Relaxed structures: CaCuO2

A uniaxial stress strained CaCuO2 along [110]. Positive strain is tensile. The atoms and the rest of the lattice relaxed, so that the only stress is the imposed one.

CaCuO2 (P4/mmm), -1.5% uniaxial strain along [110], relaxed in r2SCAN (our DFT code):
{"group": "Cmmm", "cell": {"a": 5.34, "b": 5.446, "c": 3.17}, "sites": [["Ca", "2a", 0, 0, 0], ["Cu", "2c", 0, 0.5, 0.5], ["O", "4f", 0.25, 0.25, 0.5]]}

CaCuO2 (P4/mmm), -1.5% uniaxial strain along [110], relaxed in PBEsol (our DFT code):
{"group": "Cmmm", "cell": {"a": 5.317, "b": 5.426, "c": 3.156}, "sites": [["Ca", "2a", 0, 0, 0], ["Cu", "2c", 0, 0.5, 0.5], ["O", "4f", 0.25, 0.25, 0.5]]}

CaCuO2 (P4/mmm), -1.5% uniaxial strain along [110], relaxed in LDA (VASP):
{"group": "Cmmm", "cell": {"a": 5.263, "b": 5.373, "c": 3.101}, "sites": [["Ca", "2a", 0, 0, 0], ["Cu", "2c", 0, 0.5, 0.5], ["O", "4f", 0.25, 0.25, 0.5]]}

CaCuO2 (P4/mmm), -1.5% uniaxial strain along [110], relaxed in rMS-RPBEl (VASP):
{"group": "Cmmm", "cell": {"a": 5.414, "b": 5.521, "c": 3.243}, "sites": [["Ca", "2a", 0, 0, 0], ["Cu", "2c", 0, 0.5, 0.5], ["O", "4f", 0.25, 0.25, 0.5]]}

CaCuO2 (P4/mmm), -1.5% uniaxial strain along [110], relaxed in HSE06 (our DFT code):
{"group": "Cmmm", "cell": {"a": 5.353, "b": 5.457, "c": 3.179}, "sites": [["Ca", "2a", 0, 0, 0], ["Cu", "2c", 0, 0.5, 0.5], ["O", "4f", 0.25, 0.25, 0.5]]}

CaCuO2 (P4/mmm), -0.75% uniaxial strain along [110], relaxed in r2SCAN (our DFT code):
{"group": "Cmmm", "cell": {"a": 5.381, "b": 5.434, "c": 3.167}, "sites": [["Ca", "2a", 0, 0, 0], ["Cu", "2c", 0, 0.5, 0.5], ["O", "4f", 0.25, 0.25, 0.5]]}

CaCuO2 (P4/mmm), -0.75% uniaxial strain along [110], relaxed in PBEsol (our DFT code):
{"group": "Cmmm", "cell": {"a": 5.357, "b": 5.412, "c": 3.152}, "sites": [["Ca", "2a", 0, 0, 0], ["Cu", "2c", 0, 0.5, 0.5], ["O", "4f", 0.25, 0.25, 0.5]]}

CaCuO2 (P4/mmm), -0.75% uniaxial strain along [110], relaxed in LDA (VASP):
{"group": "Cmmm", "cell": {"a": 5.303, "b": 5.358, "c": 3.098}, "sites": [["Ca", "2a", 0, 0, 0], ["Cu", "2c", 0, 0.5, 0.5], ["O", "4f", 0.25, 0.25, 0.5]]}

CaCuO2 (P4/mmm), -0.75% uniaxial strain along [110], relaxed in rMS-RPBEl (VASP):
{"group": "Cmmm", "cell": {"a": 5.455, "b": 5.508, "c": 3.24}, "sites": [["Ca", "2a", 0, 0, 0], ["Cu", "2c", 0, 0.5, 0.5], ["O", "4f", 0.25, 0.25, 0.5]]}

CaCuO2 (P4/mmm), -0.75% uniaxial strain along [110], relaxed in HSE06 (our DFT code):
{"group": "Cmmm", "cell": {"a": 5.393, "b": 5.445, "c": 3.176}, "sites": [["Ca", "2a", 0, 0, 0], ["Cu", "2c", 0, 0.5, 0.5], ["O", "4f", 0.25, 0.25, 0.5]]}

CaCuO2 (P4/mmm), +0.75% uniaxial strain along [110], relaxed in r2SCAN (our DFT code):
{"group": "Cmmm", "cell": {"a": 5.409, "b": 5.462, "c": 3.161}, "sites": [["Ca", "2a", 0, 0, 0], ["Cu", "2c", 0, 0.5, 0.5], ["O", "4f", 0.25, 0.25, 0.5]]}

CaCuO2 (P4/mmm), +0.75% uniaxial strain along [110], relaxed in PBEsol (our DFT code):
{"group": "Cmmm", "cell": {"a": 5.384, "b": 5.438, "c": 3.147}, "sites": [["Ca", "2a", 0, 0, 0], ["Cu", "2c", 0, 0.5, 0.5], ["O", "4f", 0.25, 0.25, 0.5]]}

CaCuO2 (P4/mmm), +0.75% uniaxial strain along [110], relaxed in LDA (VASP):
{"group": "Cmmm", "cell": {"a": 5.329, "b": 5.383, "c": 3.092}, "sites": [["Ca", "2a", 0, 0, 0], ["Cu", "2c", 0, 0.5, 0.5], ["O", "4f", 0.25, 0.25, 0.5]]}

CaCuO2 (P4/mmm), +0.75% uniaxial strain along [110], relaxed in rMS-RPBEl (VASP):
{"group": "Cmmm", "cell": {"a": 5.484, "b": 5.537, "c": 3.235}, "sites": [["Ca", "2a", 0, 0, 0], ["Cu", "2c", 0, 0.5, 0.5], ["O", "4f", 0.25, 0.25, 0.5]]}

CaCuO2 (P4/mmm), +0.75% uniaxial strain along [110], relaxed in HSE06 (our DFT code):
{"group": "Cmmm", "cell": {"a": 5.423, "b": 5.475, "c": 3.171}, "sites": [["Ca", "2a", 0, 0, 0], ["Cu", "2c", 0, 0.5, 0.5], ["O", "4f", 0.25, 0.25, 0.5]]}

CaCuO2 (P4/mmm), +1.5% uniaxial strain along [110], relaxed in r2SCAN (our DFT code):
{"group": "Cmmm", "cell": {"a": 5.397, "b": 5.502, "c": 3.159}, "sites": [["Ca", "2a", 0, 0, 0], ["Cu", "2c", 0, 0.5, 0.5], ["O", "4f", 0.25, 0.25, 0.5]]}

CaCuO2 (P4/mmm), +1.5% uniaxial strain along [110], relaxed in PBEsol (our DFT code):
{"group": "Cmmm", "cell": {"a": 5.371, "b": 5.479, "c": 3.145}, "sites": [["Ca", "2a", 0, 0, 0], ["Cu", "2c", 0, 0.5, 0.5], ["O", "4f", 0.25, 0.25, 0.5]]}

CaCuO2 (P4/mmm), +1.5% uniaxial strain along [110], relaxed in LDA (VASP):
{"group": "Cmmm", "cell": {"a": 5.314, "b": 5.423, "c": 3.09}, "sites": [["Ca", "2a", 0, 0, 0], ["Cu", "2c", 0, 0.5, 0.5], ["O", "4f", 0.25, 0.25, 0.5]]}

CaCuO2 (P4/mmm), +1.5% uniaxial strain along [110], relaxed in rMS-RPBEl (VASP):
{"group": "Cmmm", "cell": {"a": 5.473, "b": 5.579, "c": 3.234}, "sites": [["Ca", "2a", 0, 0, 0], ["Cu", "2c", 0, 0.5, 0.5], ["O", "4f", 0.25, 0.25, 0.5]]}

CaCuO2 (P4/mmm), +1.5% uniaxial strain along [110], relaxed in HSE06 (our DFT code):
{"group": "Cmmm", "cell": {"a": 5.413, "b": 5.516, "c": 3.169}, "sites": [["Ca", "2a", 0, 0, 0], ["Cu", "2c", 0, 0.5, 0.5], ["O", "4f", 0.25, 0.25, 0.5]]}

CaCuO2 (P4/mmm), +1.5% uniaxial strain along [110], other dimensions held, relaxed in r2SCAN (our DFT code):
{"group": "Cmmm", "cell": {"a": 5.421, "b": 5.502, "c": 3.164}, "sites": [["Ca", "2a", 0, 0, 0], ["Cu", "2c", 0, 0.5, 0.5], ["O", "4f", 0.25, 0.25, 0.5]]}

CaCuO2 (P4/mmm), +1.5% uniaxial strain along [110], other dimensions held, relaxed in PBEsol (our DFT code):
{"group": "Cmmm", "cell": {"a": 5.398, "b": 5.479, "c": 3.15}, "sites": [["Ca", "2a", 0, 0, 0], ["Cu", "2c", 0, 0.5, 0.5], ["O", "4f", 0.25, 0.25, 0.5]]}

CaCuO2 (P4/mmm), +1.5% uniaxial strain along [110], other dimensions held, relaxed in LDA (VASP):
{"group": "Cmmm", "cell": {"a": 5.343, "b": 5.423, "c": 3.095}, "sites": [["Ca", "2a", 0, 0, 0], ["Cu", "2c", 0, 0.5, 0.5], ["O", "4f", 0.25, 0.25, 0.5]]}

CaCuO2 (P4/mmm), +1.5% uniaxial strain along [110], other dimensions held, relaxed in rMS-RPBEl (VASP):
{"group": "Cmmm", "cell": {"a": 5.496, "b": 5.579, "c": 3.237}, "sites": [["Ca", "2a", 0, 0, 0], ["Cu", "2c", 0, 0.5, 0.5], ["O", "4f", 0.25, 0.25, 0.5]]}

CaCuO2 (P4/mmm), +1.5% uniaxial strain along [110], other dimensions held, relaxed in HSE06 (our DFT code):
{"group": "Cmmm", "cell": {"a": 5.434, "b": 5.516, "c": 3.173}, "sites": [["Ca", "2a", 0, 0, 0], ["Cu", "2c", 0, 0.5, 0.5], ["O", "4f", 0.25, 0.25, 0.5]]}
